Relaxed structures: As2S2Se

Biaxial strain was applied to As2S2Se in the (0001) plane. Positive strain is tensile. The atoms and the rest of the lattice relaxed, so that the only stress is the imposed one.

As2S2Se (R3m), unstable to distortion according to a learned potential, relaxed in HSE06+D3 (VASP):
{"group": "R3m", "cell": {"a": 3.635, "c": 27.548}, "sites": [["As", "3a", 0, 0, 0.3922], ["As", "3a", 0, 0, 0.6057], ["S", "3a", 0, 0, 0.2245], ["S", "3a", 0, 0, 0.9983], ["Se", "3a", 0, 0, 0.7792]]}

As2S2Se (R3m), -1% biaxial strain in the (0001) plane, relaxed in HSE06+D3 (VASP):
{"group": "R3m", "cell": {"a": 3.599, "c": 27.768}, "sites": [["As", "3a", 0, 0, 0.3921], ["As", "3a", 0, 0, 0.6058], ["S", "3a", 0, 0, 0.2245], ["S", "3a", 0, 0, 0.9983], ["Se", "3a", 0, 0, 0.7792]]}

As2S2Se (R3m), -1% biaxial strain in the (0001) plane, relaxed in rev-vdW-DF2 (VASP):
{"group": "R3m", "cell": {"a": 3.654, "c": 27.271}, "sites": [["As", "3a", 0, 0, 0.3939], ["As", "3a", 0, 0, 0.6041], ["S", "3a", 0, 0, 0.2207], ["S", "3a", 0, 0, 0.9982], ["Se", "3a", 0, 0, 0.7832]]}

As2S2Se (R3m), -1% biaxial strain in the (0001) plane, relaxed in r2SCAN+D3(BJ) (VASP):
{"group": "R3m", "cell": {"a": 3.618, "c": 27.474}, "sites": [["As", "3a", 0, 0, 0.393], ["As", "3a", 0, 0, 0.605], ["S", "3a", 0, 0, 0.2227], ["S", "3a", 0, 0, 0.9983], ["Se", "3a", 0, 0, 0.781]]}

As2S2Se (R3m), -0.5% biaxial strain in the (0001) plane, relaxed in HSE06+D3 (VASP):
{"group": "R3m", "cell": {"a": 3.618, "c": 27.661}, "sites": [["As", "3a", 0, 0, 0.3942], ["As", "3a", 0, 0, 0.6078], ["S", "3a", 0, 0, 0.0017], ["S", "3a", 0, 0, 0.7754], ["Se", "3a", 0, 0, 0.2208]]}

As2S2Se (R3m), -0.5% biaxial strain in the (0001) plane, relaxed in rev-vdW-DF2 (VASP):
{"group": "R3m", "cell": {"a": 3.673, "c": 27.139}, "sites": [["As", "3a", 0, 0, 0.394], ["As", "3a", 0, 0, 0.604], ["S", "3a", 0, 0, 0.2206], ["S", "3a", 0, 0, 0.9982], ["Se", "3a", 0, 0, 0.7833]]}

As2S2Se (R3m), -0.5% biaxial strain in the (0001) plane, relaxed in r2SCAN+D3(BJ) (VASP):
{"group": "R3m", "cell": {"a": 3.637, "c": 27.36}, "sites": [["As", "3a", 0, 0, 0.395], ["As", "3a", 0, 0, 0.607], ["S", "3a", 0, 0, 0.0017], ["S", "3a", 0, 0, 0.7773], ["Se", "3a", 0, 0, 0.2189]]}

As2S2Se (R3m), +0.5% biaxial strain in the (0001) plane, relaxed in HSE06+D3 (VASP):
{"group": "R3m", "cell": {"a": 3.654, "c": 27.437}, "sites": [["As", "3a", 0, 0, 0.3943], ["As", "3a", 0, 0, 0.6078], ["S", "3a", 0, 0, 0.0017], ["S", "3a", 0, 0, 0.7754], ["Se", "3a", 0, 0, 0.2208]]}

As2S2Se (R3m), +0.5% biaxial strain in the (0001) plane, relaxed in rev-vdW-DF2 (VASP):
{"group": "R3m", "cell": {"a": 3.71, "c": 26.872}, "sites": [["As", "3a", 0, 0, 0.3941], ["As", "3a", 0, 0, 0.6038], ["S", "3a", 0, 0, 0.2204], ["S", "3a", 0, 0, 0.9981], ["Se", "3a", 0, 0, 0.7836]]}

As2S2Se (R3m), +0.5% biaxial strain in the (0001) plane, relaxed in r2SCAN+D3(BJ) (VASP):
{"group": "R3m", "cell": {"a": 3.673, "c": 27.136}, "sites": [["As", "3a", 0, 0, 0.3952], ["As", "3a", 0, 0, 0.6069], ["S", "3a", 0, 0, 0.0017], ["S", "3a", 0, 0, 0.7773], ["Se", "3a", 0, 0, 0.2188]]}

As2S2Se (R3m), +1% biaxial strain in the (0001) plane, relaxed in HSE06+D3 (VASP):
{"group": "R3m", "cell": {"a": 3.672, "c": 27.329}, "sites": [["As", "3a", 0, 0, 0.3944], ["As", "3a", 0, 0, 0.6077], ["S", "3a", 0, 0, 0.0017], ["S", "3a", 0, 0, 0.7754], ["Se", "3a", 0, 0, 0.2208]]}

As2S2Se (R3m), +1% biaxial strain in the (0001) plane, relaxed in rev-vdW-DF2 (VASP):
{"group": "R3m", "cell": {"a": 3.728, "c": 26.736}, "sites": [["As", "3a", 0, 0, 0.3942], ["As", "3a", 0, 0, 0.6037], ["S", "3a", 0, 0, 0.2203], ["S", "3a", 0, 0, 0.9981], ["Se", "3a", 0, 0, 0.7837]]}

As2S2Se (R3m), +1% biaxial strain in the (0001) plane, relaxed in r2SCAN+D3(BJ) (VASP):
{"group": "R3m", "cell": {"a": 3.692, "c": 27.018}, "sites": [["As", "3a", 0, 0, 0.3931], ["As", "3a", 0, 0, 0.6048], ["S", "3a", 0, 0, 0.2226], ["S", "3a", 0, 0, 0.9982], ["Se", "3a", 0, 0, 0.7812]]}

As2S2Se (R3m), +1% biaxial strain in the (0001) plane, other dimensions held, relaxed in HSE06+D3 (VASP):
{"group": "R3m", "cell": {"a": 3.672, "c": 27.523}, "sites": [["As", "3a", 0, 0, 0.394], ["As", "3a", 0, 0, 0.6081], ["S", "3a", 0, 0, 0.0017], ["S", "3a", 0, 0, 0.7748], ["Se", "3a", 0, 0, 0.2214]]}

As2S2Se (R3m), +1% biaxial strain in the (0001) plane, other dimensions held, relaxed in rev-vdW-DF2 (VASP):
{"group": "R3m", "cell": {"a": 3.728, "c": 27.006}, "sites": [["As", "3a", 0, 0, 0.3938], ["As", "3a", 0, 0, 0.6041], ["S", "3a", 0, 0, 0.2212], ["S", "3a", 0, 0, 0.9982], ["Se", "3a", 0, 0, 0.7828]]}

As2S2Se (R3m), +1% biaxial strain in the (0001) plane, other dimensions held, relaxed in r2SCAN+D3(BJ) (VASP):
{"group": "R3m", "cell": {"a": 3.692, "c": 27.248}, "sites": [["As", "3a", 0, 0, 0.3928], ["As", "3a", 0, 0, 0.6051], ["S", "3a", 0, 0, 0.2233], ["S", "3a", 0, 0, 0.9983], ["Se", "3a", 0, 0, 0.7805]]}
